Relaxed structures: GaAlO3

In GaAlO3, every Ga atom was replaced by Sc or In. Each began in the structure of GaAlO3, and the atoms and the lattice relaxed within its symmetry.

ScAlO3 (R32), held on the lattice of GaAlO3, relaxed in PBEsol (VASP):
{"group": "R32", "cell": {"a": 4.894, "c": 13.23}, "sites": [["Al", "6c", 0, 0, 0.103], ["O", "9d", 0, 0.7195, 0], ["O", "9e", 0, 0.3299, 0.5], ["Sc", "6c", 0, 0, 0.3944]]}
